Relaxed structures: HfTiV2O8

Biaxial strain was applied to HfTiV2O8 in the (001) plane. Positive strain is tensile. Indices refer to the conventional cell of the ordered crystal (Imm2). On the tetragonal axes of the simpler crystal in which Ti and Hf aren't told apart, (001) is of the type {001}. The atoms and the rest of the lattice relaxed, so that the only stress is the imposed one.

HfTiV2O8 (Imm2), -0.8% biaxial strain in the (001) plane, spin-polarized, relaxed in LDA (Quantum ESPRESSO):
{"group": "Imm2", "cell": {"a": 6.375, "b": 6.444, "c": 5.932}, "sites": [["Hf", "2a", 0, 0, 0.752], ["O", "4c", 0.2009, 0, 0.0141], ["O", "4c", 0.2043, 0, 0.4779], ["O", "4d", 0, 0.3015, 0.2389], ["O", "4d", 0, 0.3112, 0.7529], ["Ti", "2b", 0, 0.5, 0.513], ["V", "2a", 0, 0, 0.2543], ["V", "2b", 0, 0.5, 0.0131]]}

HfTiV2O8 (Imm2), +0.8% biaxial strain in the (001) plane, spin-polarized, relaxed in LDA (Quantum ESPRESSO):
{"group": "Imm2", "cell": {"a": 6.477, "b": 6.548, "c": 5.862}, "sites": [["Hf", "2a", 0, 0, 0.7522], ["O", "4c", 0.2013, 0, 0.0147], ["O", "4c", 0.2043, 0, 0.4782], ["O", "4d", 0, 0.3023, 0.239], ["O", "4d", 0, 0.3104, 0.7527], ["Ti", "2b", 0, 0.5, 0.5124], ["V", "2a", 0, 0, 0.254], ["V", "2b", 0, 0.5, 0.0122]]}

HfTiV2O8 (Imm2), +1.6% biaxial strain in the (001) plane, spin-polarized, relaxed in LDA (Quantum ESPRESSO):
{"group": "Imm2", "cell": {"a": 6.529, "b": 6.6, "c": 5.83}, "sites": [["Hf", "2a", 0, 0, 0.7523], ["O", "4c", 0.2013, 0, 0.0149], ["O", "4c", 0.2041, 0, 0.4783], ["O", "4d", 0, 0.3028, 0.239], ["O", "4d", 0, 0.3101, 0.7525], ["Ti", "2b", 0, 0.5, 0.5124], ["V", "2a", 0, 0, 0.2539], ["V", "2b", 0, 0.5, 0.012]]}

HfTiV2O8 (Imm2), +1.6% biaxial strain in the (001) plane, other dimensions held, spin-polarized, relaxed in LDA (Quantum ESPRESSO) (doubtful):
{"group": "Imm2", "cell": {"a": 6.529, "b": 6.6, "c": 5.896}, "sites": [["Hf", "2a", 0, 0, 0.7525], ["O", "4c", 0.2011, 0, 0.0132], ["O", "4c", 0.2037, 0, 0.4782], ["O", "4d", 0, 0.3026, 0.2368], ["O", "4d", 0, 0.3105, 0.7519], ["Ti", "2b", 0, 0.5, 0.5175], ["V", "2a", 0, 0, 0.2541], ["V", "2b", 0, 0.5, 0.0157]]}
